Crystal record: WTaRu6 (P-6m2)

This crystal was modelled from WMoRu6 (P-6m2; itself made from MoRu3 by substitution) by replacing Mo by Ta.

Method
Structure relaxed by r2SCAN in our DFT code. Relaxed separately: PBEsol (our DFT code) and the machine-learned potential PET-MAD-S 1.6.

Computing times, on virtual CPUs of a shared Intel Xeon (Granite Rapids) server
Method | k-points | One run
r2SCAN (our DFT code) | 8×8×8 | 2.2 min on 1 CPU
r2SCAN (VASP) | 8×8×8 | not given
PBEsol (our DFT code) | 8×8×8 | 81 s on 1 CPU
r2SCAN+rVV10 (VASP) | 8×8×8 | not given
PET-MAD-S 1.6 | n/a | under 1 s on 1 CPU
One run is the wall time to compute the 8-atom cell from scratch, at fixed geometry with those k-points, plus any analysis of its bands, orbitals and charges, which differs between methods.

The density of states is a broadened average over interpolated bands, and can be 20% or more from the value at the Fermi level itself.

Structure
The crystal is hexagonal (P-6m2). Its primitive cell in JSON:
{"lattice_angstrom": [[5.508, 0.0, 0.0], [-2.754, 4.77, 0.0], [0.0, 0.0, 4.3488]], "species": ["Ta", "Ru", "Ru", "Ru", "Ru", "Ru", "Ru", "W"], "fractional": [[0.3333, 0.6667, 0.5], [0.833, 0.167, 0.5], [0.334, 0.167, 0.5], [0.833, 0.666, 0.5], [0.1657, 0.8343, 0.0], [0.6686, 0.8343, 0.0], [0.1657, 0.3314, 0.0], [0.6667, 0.3333, 0.0]]}

Properties
Formation energy (eV/atom): r2SCAN gives −0.112, PBEsol gives −0.106, PET-MAD-S 1.6 gives −0.173
Volume per atom (Å³): r2SCAN gives 14.28, PBEsol gives 14.10, PET-MAD-S 1.6 gives 14.24
Bulk modulus (GPa): PBEsol gives 321, PET-MAD-S 1.6 gives 249
Density of states at E_F (states/eV per atom): r2SCAN gives 1.25, PBEsol gives 1.28
Shear modulus (GPa): PBEsol gives 146, PET-MAD-S 1.6 gives 97

It has no band gap in r2SCAN, and the states at the Fermi level are mainly Ru d.

Stability
At 0 K, PBEsol finds an imaginary vibration in a supercell of 96 atoms, which may only come from too few k-points.